Relaxed structures: CaZn2GaSi

The outermost plane of Ca on both faces of a (100) film of CaZn2GaSi was replaced by Sr, Ba or La. The film has 20 atoms in its cell. They relaxed, at the in-plane lattice that an earlier step gave it.

A (100) film of CaZn2GaSi, about 8 Å thick (on the ordered crystal's own axes), relaxed in PBEsol:
20
Lattice="11.008 0 0 0 4.0338 0 0 0 19.0252" pbc="T T F"
Zn 9.684 2.017 6.224
Zn 1.17 2.017 6.252
Ga 2.904 0 6.373
Si 8.141 0 6.564
Ca 5.615 2.017 6.574
Si 2.726 2.017 8.244
Ca 10.972 0 8.327
Ga 8.318 2.017 8.389
Zn 4.265 0 8.566
Zn 6.749 0 8.688
Zn 1.245 2.017 10.337
Zn 9.769 2.017 10.459
Ga 2.814 0 10.636
Ca 5.468 2.017 10.698
Si 8.23 0 10.782
Ca 0.111 0 12.451
Si 2.637 2.017 12.461
Ga 8.408 2.017 12.652
Zn 4.18 0 12.801
Zn 6.674 0 12.773

A (100) film of CaZn2GaSi, about 8 Å thick (on the ordered crystal's own axes), relaxed in r2SCAN:
20
Lattice="11.008 0 0 0 4.0338 0 0 0 19.0252" pbc="T T F"
Zn 1.183 2.017 6.19
Zn 9.702 2.017 6.165
Ga 2.923 0 6.378
Si 8.138 0 6.549
Ca 5.586 2.017 6.539
Si 2.697 2.017 8.208
Ca 10.991 0 8.303
Ga 8.328 2.017 8.325
Zn 4.243 0 8.595
Zn 6.751 0 8.684
Zn 1.247 2.017 10.341
Zn 9.747 2.017 10.43
Ga 2.824 0 10.7
Ca 5.487 2.017 10.722
Si 8.201 0 10.817
Ca 0.082 0 12.487
Si 2.634 2.017 12.476
Ga 8.427 2.017 12.647
Zn 6.687 0 12.835
Zn 4.198 0 12.861

A (100) film of CaZn2GaSi, about 8 Å thick (on the ordered crystal's own axes), with Sr for the outermost Ca, relaxed in PBEsol:
20
Lattice="11.008 0 0 0 4.0338 0 0 0 19.5783" pbc="T T F"
Zn 1.162 2.017 6.544
Zn 9.702 2.017 6.511
Sr 5.601 2.017 6.636
Ga 2.85 0 6.676
Si 8.199 0 6.845
Si 2.706 2.017 8.542
Ca 10.98 0 8.631
Ga 8.331 2.017 8.673
Zn 4.265 0 8.834
Zn 6.749 0 8.932
Zn 1.245 2.017 10.646
Zn 9.769 2.017 10.744
Ga 2.827 0 10.906
Ca 5.476 2.017 10.948
Si 8.21 0 11.036
Si 2.695 2.017 12.733
Sr 0.097 0 12.942
Ga 8.354 2.017 12.902
Zn 6.666 0 13.034
Zn 4.198 0 13.067

A (100) film of CaZn2GaSi, about 8 Å thick (on the ordered crystal's own axes), with Sr for the outermost Ca, relaxed in r2SCAN:
20
Lattice="11.008 0 0 0 4.0338 0 0 0 19.5783" pbc="T T F"
Zn 1.17 2.017 6.484
Zn 9.717 2.017 6.455
Sr 5.583 2.017 6.593
Ga 2.857 0 6.683
Si 8.2 0 6.832
Si 2.678 2.017 8.506
Ca 10.995 0 8.612
Ga 8.344 2.017 8.618
Zn 4.247 0 8.856
Zn 6.753 0 8.93
Zn 1.249 2.017 10.648
Zn 9.751 2.017 10.722
Ga 2.84 0 10.961
Ca 5.491 2.017 10.967
Si 8.182 0 11.072
Si 2.696 2.017 12.746
Ga 8.361 2.017 12.895
Sr 0.079 0 12.985
Zn 4.213 0 13.123
Zn 6.674 0 13.094

A (100) film of CaZn2GaSi, about 8 Å thick (on the ordered crystal's own axes), with Ba for the outermost Ca, relaxed in PBEsol:
20
Lattice="11.008 0 0 0 4.0338 0 0 0 19.5783" pbc="T T F"
Ba 5.604 2.017 6.428
Zn 9.716 2.017 6.542
Zn 1.15 2.017 6.579
Ga 2.784 0 6.711
Si 8.258 0 6.86
Si 2.7 2.017 8.576
Ca 10.978 0 8.681
Ga 8.336 2.017 8.698
Zn 4.272 0 8.808
Zn 6.745 0 8.884
Zn 1.241 2.017 10.694
Zn 9.776 2.017 10.771
Ga 2.832 0 10.88
Ca 5.474 2.017 10.897
Si 8.204 0 11.002
Si 2.754 2.017 12.718
Ga 8.288 2.017 12.868
Zn 4.212 0 13.036
Zn 6.654 0 12.999
Ba 0.1 0 13.15

A (100) film of CaZn2GaSi, about 8 Å thick (on the ordered crystal's own axes), with Ba for the outermost Ca, relaxed in r2SCAN:
20
Lattice="11.008 0 0 0 4.0338 0 0 0 19.5783" pbc="T T F"
Ba 5.587 2.017 6.361
Zn 1.156 2.017 6.518
Zn 9.731 2.017 6.486
Ga 2.782 0 6.719
Si 8.266 0 6.848
Si 2.667 2.017 8.542
Ga 8.355 2.017 8.648
Ca 10.992 0 8.667
Zn 4.257 0 8.823
Zn 6.75 0 8.876
Zn 1.246 2.017 10.702
Zn 9.761 2.017 10.756
Ga 2.851 0 10.93
Ca 5.488 2.017 10.911
Si 8.171 0 11.036
Si 2.762 2.017 12.73
Ga 8.286 2.017 12.859
Zn 4.227 0 13.092
Zn 6.66 0 13.061
Ba 0.083 0 13.217

A (100) film of CaZn2GaSi, about 8 Å thick (on the ordered crystal's own axes), with La for the outermost Ca, relaxed in PBEsol:
20
Lattice="11.008 0 0 0 4.0338 0 0 0 19.5783" pbc="T T F"
Zn 1.182 2.017 6.611
Zn 9.686 2.017 6.571
Ga 2.95 0 6.676
Si 8.087 0 6.849
La 5.585 2.017 6.864
Si 2.799 2.017 8.538
Ca 10.967 0 8.566
Ga 8.256 2.017 8.686
Zn 4.288 0 8.921
Zn 6.744 0 9.029
Zn 1.24 2.017 10.549
Zn 9.792 2.017 10.657
Ga 2.752 0 10.893
Si 8.303 0 11.041
Ca 5.463 2.017 11.012
La 0.081 0 12.715
Si 2.583 2.017 12.729
Ga 8.454 2.017 12.902
Zn 4.182 0 13.007
Zn 6.686 0 12.967

A (100) film of CaZn2GaSi, about 8 Å thick (on the ordered crystal's own axes), with La for the outermost Ca, relaxed in r2SCAN:
20
Lattice="11.008 0 0 0 4.0338 0 0 0 19.5783" pbc="T T F"
Zn 1.185 2.017 6.538
Zn 9.705 2.017 6.507
Ga 2.938 0 6.672
Si 8.104 0 6.823
La 5.569 2.017 6.816
Ca 10.992 0 8.54
Si 2.758 2.017 8.495
Ga 8.279 2.017 8.626
Zn 4.266 0 8.932
Zn 6.747 0 9.013
Zn 1.243 2.017 10.566
Zn 9.77 2.017 10.647
Ga 2.775 0 10.952
Ca 5.488 2.017 11.038
Si 8.262 0 11.083
La 0.065 0 12.762
Si 2.6 2.017 12.755
Ga 8.442 2.017 12.906
Zn 6.689 0 13.04
Zn 4.201 0 13.072
